Relaxed structures: LaZnAsO

In LaZnAsO, every La atom was replaced by Sc, Y or Lu. Each began in the structure of LaZnAsO, and the atoms and the lattice relaxed within its symmetry.

ScZnAsO (P4/nmm), relaxed in PBEsol:
{"group": "P4/nmm", "origin": 2, "cell": {"a": 3.759, "c": 8.559}, "sites": [["As", "2c", 0.25, 0.25, 0.1956], ["O", "2b", 0.25, 0.75, 0.5], ["Sc", "2c", 0.25, 0.25, 0.6105], ["Zn", "2a", 0.25, 0.75, 0]]}

LuZnAsO (P4/nmm), relaxed in PBEsol:
{"group": "P4/nmm", "origin": 2, "cell": {"a": 3.855, "c": 8.698}, "sites": [["As", "2c", 0.25, 0.25, 0.188], ["Lu", "2c", 0.25, 0.25, 0.621], ["O", "2b", 0.25, 0.75, 0.5], ["Zn", "2a", 0.25, 0.75, 0]]}

YZnAsO (P4/nmm), held on the lattice of LaZnAsO, relaxed in r2SCAN:
{"group": "P4/nmm", "origin": 2, "cell": {"a": 4.09, "c": 9.108}, "sites": [["As", "2c", 0.25, 0.25, 0.1748], ["O", "2b", 0.25, 0.75, 0.5], ["Y", "2c", 0.25, 0.25, 0.6132], ["Zn", "2a", 0.25, 0.75, 0]]}

YZnAsO (P4/nmm), held on the lattice of LaZnAsO, relaxed in PBEsol:
{"group": "P4/nmm", "origin": 2, "cell": {"a": 4.053, "c": 8.938}, "sites": [["As", "2c", 0.25, 0.25, 0.1788], ["O", "2b", 0.25, 0.75, 0.5], ["Y", "2c", 0.25, 0.25, 0.6148], ["Zn", "2a", 0.25, 0.75, 0]]}
